Ta3WGe4Si4 (Cm)

This crystal was modelled from WGeSi (Cm; itself made from WSi2 by substitution) by replacing 75% of the W by Ta in an ordered pattern.

How was it computed?
Our DFT code relaxed the cell in r2SCAN, with our DFT code's soft PAW datasets, plane waves to 500 eV, Gaussian smearing of 0.1 eV. A copy was also relaxed with PBEsol (our DFT code) and the machine-learned potential MACE-MPA-0.

Computing times, on virtual CPUs of a shared Intel Xeon (Granite Rapids) server
Method | k-points | One run
r2SCAN (our DFT code) | 11×11×3 | 2.4 min on 6 CPUs
r2SCAN (VASP) | 11×11×3 | not given
PBEsol (our DFT code) | 11×11×3 | 2 min on 4 CPUs
LAK (VASP) | 11×11×3 | not given
MACE-MPA-0 | n/a | under 1 s on 1 CPU
One run is the wall time to compute the 12-atom cell from scratch, at fixed geometry with those k-points, plus any analysis of its bands, orbitals and charges, which differs between methods.

The density of states is a broadened average over interpolated bands, and can be 20% or more from the value at the Fermi level itself.

Where are the atoms?
The crystal is monoclinic (Cm). Its primitive cell in POSCAR format:
Ta3WGe4Si4
1.0
4.4216 -1.6563 -0.035
4.4216 1.6563 -0.035
-3.8081 0 12.32
Si Ge Ta W
4 4 3 1
Direct
0.7585 0.7585 0.4242
0.2466 0.2466 0.5821
0.9955 0.9955 0.6604
0.2497 0.2497 0.9122
0.7474 0.7474 0.0818
0.5028 0.5028 0.167
0.0052 0.0052 0.3405
0.4983 0.4983 0.83
0.9963 0.9963 0.9964
0.2541 0.2541 0.2567
0.7447 0.7447 0.7446
0.5009 0.5009 0.5041

What is known of its stability?
At 0 K, MACE-MPA-0 finds no imaginary vibration in a supercell of 48 atoms. Its r2SCAN energy of mixing from WGeSi and TaGeSi in the Cm structure is −13 meV/atom.

What does the calculation predict?
Formation energy (eV/atom): r2SCAN gives −0.213, PBEsol gives −0.353, MACE-MPA-0 gives −0.241
Volume per atom (Å³): r2SCAN gives 15.00, PBEsol gives 14.86, MACE-MPA-0 gives 15.18
Bulk modulus (GPa): MACE-MPA-0 gives 175
Density of states within 0.4 eV of E_F (states/eV per atom): r2SCAN gives 0.23, PBEsol gives 0.25

It has no band gap in r2SCAN.